Computed properties of Lu2N (P63mc)

This crystal was derived from Sc2N (P63mc) by replacing Sc by Lu.

Method
r2SCAN: meta-GGA DFT (VASP), gave the structure
PBEsol: plane-wave DFT (VASP), relaxed for itself
PET-OMat-S: machine-learned potential, relaxed for itself

Computing times, on virtual CPUs of a shared AMD EPYC server
Method | k-points | One run
r2SCAN (VASP) | 13×13×3 | not given
r2SCAN (GPAW) | 13×13×3 | 6.6 min on 8 CPUs
PBEsol (VASP) | 13×13×3 | not given
rSCAN (VASP) | 13×13×3 | not given
OFR2 (VASP) | 13×13×3 | not given
PET-OMat-S | n/a | under 1 s on 1 CPU
One run is the wall time to compute the 6-atom cell from scratch, at fixed geometry with those k-points, plus any analysis of its bands, orbitals and charges, which differs between methods.

The density of states is a broadened average over interpolated bands, and can be 20% or more from the value at the Fermi level itself.

Structure
The crystal is hexagonal (P63mc). Its primitive cell in extended XYZ format, in Å:
6
Lattice="3.401 0 0 -1.7005 2.9454 0 0 0 11.2706" pbc="T T T"
N 0 1.964 6.874
N 1.701 0.982 1.238
Lu 0 0 11.255
Lu 0 0 5.619
Lu 0 1.964 2.6
Lu 1.701 0.982 8.236

Properties
Property | r2SCAN | PBEsol | PET-OMat-S
Formation energy (eV/atom) | −1.279 | −1.214 | −1.162
Volume per atom (Å³) | 18.82 | 18.23 | 19.06
Bulk modulus (GPa) | n/a | n/a | 81
Density of states at E_F (states/eV per atom) | 0.63 | 0.72 | n/a

It has no band gap in r2SCAN, and the states at the Fermi level are mainly Lu d.

Stability
At 0 K, PET-OMat-S finds no imaginary vibration in a supercell of 24 atoms.